In2PbBi2 (C2/m)

In2PbBi2 was modelled from In2SnBi2 (C2/m) by replacing Sn by Pb.

Structure relaxed by PBEsol in our DFT code. Relaxed separately: the hybrid HSE06 (our DFT code), the machine-learned potential PET-OMat-S and r2SCAN (our DFT code).

Computing times, on virtual CPUs of a shared AMD EPYC server
Method | k-points | One run
PBEsol (our DFT code) | 6×6×3 | 59 s on 1 CPU
mBEEF (VASP) | 6×6×3 | not given
r2SCAN (our DFT code) | 6×6×3 | 47 s on 1 CPU
HSE06 (our DFT code) | 6×6×3 | 61 s on 6 CPUs
PET-OMat-S | n/a | under 1 s on 1 CPU
One run is the wall time to compute the 10-atom cell from scratch, at fixed geometry with those k-points, plus any analysis of its bands, orbitals and charges, which differs between methods.

HSE06 tends to make a metal's bands too wide and its moments too large, so a GGA is often nearer to measurement. The density of states is a broadened average over interpolated bands, and can be 20% or more from the value at the Fermi level itself.

data_In2PbBi2
_symmetry_space_group_name_H-M 'C2/m'
_symmetry_Int_Tables_number 12
_cell_length_a 9.518
_cell_length_b 5.585
_cell_length_c 11.517
_cell_angle_alpha 90
_cell_angle_beta 109
_cell_angle_gamma 90
loop_
_atom_site_label
_atom_site_fract_x
_atom_site_fract_y
_atom_site_fract_z
In1 0.0478 0 0.1461
In2 0.1459 0 0.4331
Pb1 0.2437 0 0.7244
Bi1 0.3459 0 0.0348
Bi2 0.4486 0 0.3463

At 0 K, PBEsol finds almost no stiffness against one strain.

Formation energy (eV/atom): PBEsol gives 0.007, HSE06 gives 0.030, PET-OMat-S gives 0.027, r2SCAN gives 0.053
Volume per atom (Å³): PBEsol gives 28.94, HSE06 gives 29.96, PET-OMat-S gives 31.07, r2SCAN gives 30.26
Density of states at E_F (states/eV per atom): PBEsol gives 0.38, HSE06 gives 0.34, r2SCAN gives 0.37
Highest phonon at Γ (cm⁻¹): PBEsol gives 106, PET-OMat-S gives 86, r2SCAN gives 109

It has no band gap in PBEsol, and the states at the Fermi level are mainly In p and Bi p. It has none in HSE06 either. With 8×8×4 k-points in place of 6×6×3, PBEsol gives a formation energy of 0.032 eV/atom and a density of states at E_F of 0.56 states/eV per atom.